Relaxed structures: HfIn

In HfIn, every Hf atom was replaced by Ti, Zr or Ba. Each began in the structure of HfIn, and the atoms and the lattice relaxed within its symmetry.

HfIn (Pm-3m), unstable to distortion according to a learned potential, relaxed in PBEsol (VASP):
{"group": "Pm-3m", "cell": {"a": 3.48}, "sites": [["Hf", "1a", 0, 0, 0], ["In", "1b", 0.5, 0.5, 0.5]]}

TiIn (Pm-3m), spin-polarized, unstable to distortion according to a learned potential, relaxed in PBEsol (VASP):
{"group": "Pm-3m", "cell": {"a": 3.336}, "sites": [["In", "1b", 0.5, 0.5, 0.5], ["Ti", "1a", 0, 0, 0]]}

ZrIn (Pm-3m), unstable to distortion according to a learned potential, relaxed in PBEsol (VASP):
{"group": "Pm-3m", "cell": {"a": 3.505}, "sites": [["In", "1b", 0.5, 0.5, 0.5], ["Zr", "1a", 0, 0, 0]]}

BaIn (Pm-3m), unstable to distortion according to a learned potential, relaxed in PBEsol (VASP):
{"group": "Pm-3m", "cell": {"a": 4.195}, "sites": [["Ba", "1a", 0, 0, 0], ["In", "1b", 0.5, 0.5, 0.5]]}

TiIn (Pm-3m), held on the lattice of HfIn, spin-polarized, relaxed in PBEsol (VASP):
{"group": "Pm-3m", "cell": {"a": 3.48}, "sites": [["In", "1b", 0.5, 0.5, 0.5], ["Ti", "1a", 0, 0, 0]]}
